Relaxed structures: MnNi5

Films of MnNi5 with (100) faces were cut to different thicknesses. Each has the bulk's composition, and bare surfaces. The in-plane lattice was held at the bulk's, and all atoms relaxed.

MnNi5 (Cmmm), spin-polarized, relaxed in r2SCAN:
{"group": "Cmmm", "cell": {"a": 3.527, "b": 10.562, "c": 3.53}, "sites": [["Mn", "2a", 0, 0, 0], ["Ni", "2c", 0, 0.5, 0.5], ["Ni", "4i", 0, 0.332, 0], ["Ni", "4j", 0, 0.1701, 0.5]]}

The (100) surface of MnNi5 (Cmmm), 3.5 Å film, spin-polarized, relaxed in r2SCAN:
12
Lattice="10.5623 0 0 0 3.5302 0 0 0 14.7411" pbc="T T F"
Mn 5.281 0 5.969
Ni 3.314 1.765 6.407
Ni 7.248 1.765 6.407
Ni 1.617 0 6.813
Ni 8.946 0 6.813
Ni 0 1.765 6.985
Ni 5.281 1.765 7.757
Ni 3.665 0 7.928
Ni 6.898 0 7.928
Ni 1.967 1.765 8.334
Ni 8.596 1.765 8.334
Mn 0 0 8.772

The (100) surface of MnNi5 (Cmmm), 3.5 Å film, spin-polarized, relaxed in PBEsol:
12
Lattice="10.4735 0 0 0 3.5032 0 0 0 14.7411" pbc="T T F"
Mn 5.237 0 6.156
Ni 3.344 1.752 6.448
Ni 7.129 1.752 6.448
Ni 1.64 0 6.731
Ni 8.834 0 6.731
Ni 0 1.752 6.845
Ni 5.237 1.752 7.896
Ni 3.597 0 8.01
Ni 6.877 0 8.01
Ni 1.893 1.752 8.293
Ni 8.581 1.752 8.293
Mn 0 0 8.586

The (100) surface of MnNi5 (Cmmm), 5.2 Å film, spin-polarized, relaxed in r2SCAN:
18
Lattice="10.5623 0 0 0 3.5302 0 0 0 16.4823" pbc="T T F"
Mn 5.281 0 6.404
Ni 1.744 0 6.509
Ni 8.818 0 6.509
Ni 0 1.765 6.471
Ni 3.429 1.765 6.578
Ni 7.134 1.765 6.578
Mn 0 0 8.241
Ni 3.515 0 8.241
Ni 7.047 0 8.241
Ni 1.749 1.765 8.241
Ni 5.281 1.765 8.241
Ni 8.813 1.765 8.241
Ni 3.429 1.765 9.904
Ni 7.134 1.765 9.904
Ni 1.744 0 9.973
Ni 8.818 0 9.973
Ni 0 1.765 10.011
Mn 5.281 0 10.078

The (100) surface of MnNi5 (Cmmm), 5.2 Å film, spin-polarized, relaxed in PBEsol:
18
Lattice="10.4735 0 0 0 3.5032 0 0 0 16.4823" pbc="T T F"
Mn 5.237 0 6.413
Ni 1.746 0 6.564
Ni 8.727 0 6.564
Ni 0 1.752 6.557
Ni 3.438 1.752 6.584
Ni 7.035 1.752 6.584
Mn 0 0 8.241
Ni 3.519 0 8.241
Ni 6.954 0 8.241
Ni 1.741 1.752 8.241
Ni 5.237 1.752 8.241
Ni 8.733 1.752 8.241
Ni 1.746 0 9.918
Ni 8.727 0 9.918
Ni 0 1.752 9.925
Ni 3.438 1.752 9.899
Ni 7.035 1.752 9.899
Mn 5.237 0 10.069

The (100) surface of MnNi5 (Cmmm), 7.0 Å film, spin-polarized, relaxed in r2SCAN:
24
Lattice="10.5623 0 0 0 3.5302 0 0 0 18.2234" pbc="T T F"
Mn 5.281 0 6.348
Ni 1.692 0 6.537
Ni 8.87 0 6.537
Ni 0 1.765 6.52
Ni 3.369 1.765 6.532
Ni 7.193 1.765 6.532
Ni 5.281 1.765 8.117
Ni 3.498 0 8.174
Ni 7.064 0 8.174
Mn 0 0 8.319
Ni 1.765 1.765 8.256
Ni 8.797 1.765 8.256
Mn 5.281 0 9.905
Ni 1.783 0 10.05
Ni 8.779 0 10.05
Ni 3.516 1.765 9.967
Ni 7.046 1.765 9.967
Ni 0 1.765 10.106
Ni 3.589 0 11.686
Ni 6.973 0 11.686
Ni 1.912 1.765 11.691
Ni 5.281 1.765 11.703
Ni 8.65 1.765 11.691
Mn 0 0 11.875

The (100) surface of MnNi5 (Cmmm), 7.0 Å film, spin-polarized, relaxed in PBEsol:
24
Lattice="10.4735 0 0 0 3.5032 0 0 0 18.2234" pbc="T T F"
Mn 5.237 0 6.385
Ni 1.727 0 6.568
Ni 8.747 0 6.568
Ni 0 1.752 6.575
Ni 3.409 1.752 6.572
Ni 7.065 1.752 6.572
Ni 3.495 0 8.207
Ni 6.979 0 8.207
Ni 5.237 1.752 8.174
Mn 0 0 8.261
Ni 1.742 1.752 8.268
Ni 8.732 1.752 8.268
Ni 1.742 0 10.017
Mn 5.237 0 9.962
Ni 8.731 0 10.017
Ni 0 1.752 10.049
Ni 3.495 1.752 9.955
Ni 6.979 1.752 9.955
Ni 5.237 1.752 11.649
Ni 3.51 0 11.655
Ni 6.963 0 11.655
Ni 1.828 1.752 11.652
Ni 8.646 1.752 11.652
Mn 0 0 11.838
